Computed properties of Cu2SnWO6 (R-3)

Cu2SnWO6 was built from Cu2ZrWO6 (R3; itself made from LiTaO3 by substitution) by replacing Zr by Sn.

GPAW relaxed the cell in PBEsol, with GPAW's PBE PAW data sets, plane waves to 800 eV, Gaussian smearing of 0.02 eV. A copy was also relaxed with the machine-learned potential PET-MAD-S 1.6.

Computing times, on virtual CPUs of a shared server
Method | k-points | One run
PBEsol (GPAW) | 6×6×6 | 3.8 min on 2 CPUs
mBJ (VASP) | 6×6×6 | not given
PET-MAD-S 1.6 | n/a | under 1 s on 1 CPU
One run is the wall time to compute the 10-atom cell from scratch, at fixed geometry with those k-points, plus any analysis of its bands, orbitals and charges, which differs between methods.

Spin-orbit coupling is left out of the properties listed below, though the crystal holds W.

The crystal is trigonal (R-3). Its primitive cell in extended XYZ format, in Å:
10
Lattice="2.6063 1.5047 4.6384 -2.6063 1.5047 4.6384 0 -3.0094 4.6384" pbc="T T T"
O 0.643 1.442 8.056
O -0.927 1.278 5.794
O 1.571 0.164 5.794
O -0.643 -1.442 5.794
O -1.571 -0.164 8.056
O 0.927 -1.278 8.056
Cu 0 0 3.49
Cu 0 0 10.359
Sn 0 0 13.882
W 0 0 6.925

Cu has 3 O at 1.97 Å; Sn has 6 O at 2.07 Å; W has 6 O at 1.94 Å.

At 0 K, PET-MAD-S 1.6 finds no imaginary vibration in a supercell of 80 atoms.

Band gap (eV): PBEsol gives 0.64
Formation energy (eV/atom): PBEsol gives −1.391
Volume per atom (Å³): PBEsol gives 10.91, PET-MAD-S 1.6 gives 10.95
Bulk modulus (GPa): PET-MAD-S 1.6 gives 200
Harmonic-mean electron mass (m_e): PBEsol gives 0.911

In PBEsol the gap is indirect; the valence edge is mainly Cu d.